Trigonal Pt2NiCoAl6 from first principles

This crystal was modelled from Pt2NiAgAl6 (P3m1; itself made from Pt2Al3 by substitution) by replacing Ag by Co.

r2SCAN: meta-GGA DFT (our DFT code), gave the structure
HSE06: hybrid DFT (our DFT code), relaxed for itself
MACE-MPA-0: machine-learned potential, relaxed for itself
optPBE-vdW: plane-wave DFT (VASP), relaxed for itself

Computing times, on virtual CPUs of a shared AMD EPYC server
Method | k-points | One run
r2SCAN (our DFT code) | 8×8×3 | 49 s on 1 CPU
r2SCAN (VASP) | 8×8×3 | not given
optPBE-vdW (VASP) | 8×8×3 | not given
r2SCAN+rVV10 (our DFT code) | 8×8×3 | 22 s on 1 CPU
HSE06 (our DFT code) | 8×8×3 | 57 s on 4 CPUs
MACE-MPA-0 | n/a | under 1 s on 1 CPU
One run is the wall time to compute the 10-atom cell from scratch, at fixed geometry with those k-points, plus any analysis of its bands, orbitals and charges, which differs between methods.

The properties listed below are for a state with no moment on Co or Ni. HSE06 tends to make a metal's bands too wide and its moments too large, so a GGA is often nearer to measurement. optPBE-vdW is a nonlocal van der Waals functional whose exchange was fitted to molecular dimers. The density of states is a broadened average over interpolated bands, and can be 20% or more from the value at the Fermi level itself.

Property | Method and value
Formation energy (eV/atom) | r2SCAN gives −0.776, HSE06 gives −0.787, MACE-MPA-0 gives −0.755, optPBE-vdW gives −0.764
Volume per atom (Å³) | r2SCAN gives 14.75, HSE06 gives 14.69, MACE-MPA-0 gives 15.08, optPBE-vdW gives 15.21
Bulk modulus (GPa) | MACE-MPA-0 gives 153
Density of states at E_F (states/eV per atom) | r2SCAN gives 0.34, HSE06 gives 0.26, optPBE-vdW gives 0.34

It has no band gap in r2SCAN. It has none in HSE06 either.

At 0 K, MACE-MPA-0 finds no imaginary vibration in a supercell of 40 atoms.

The crystal is trigonal (P3m1). Its primitive cell in POSCAR format:
Pt2NiCoAl6
1.0
4.0946 0 0
-2.0473 3.546 0
0 0 10.1588
Al Ni Co Pt
6 1 1 2
Direct
0.3333 0.6667 0.9985
0.6667 0.3333 0.3364
0 0 0.1902
0.3333 0.6667 0.5081
0.6667 0.3333 0.8054
0 0 0.6635
0 0 0.4277
0.6667 0.3333 0.5694
0.6667 0.3333 0.088
0 0 0.9129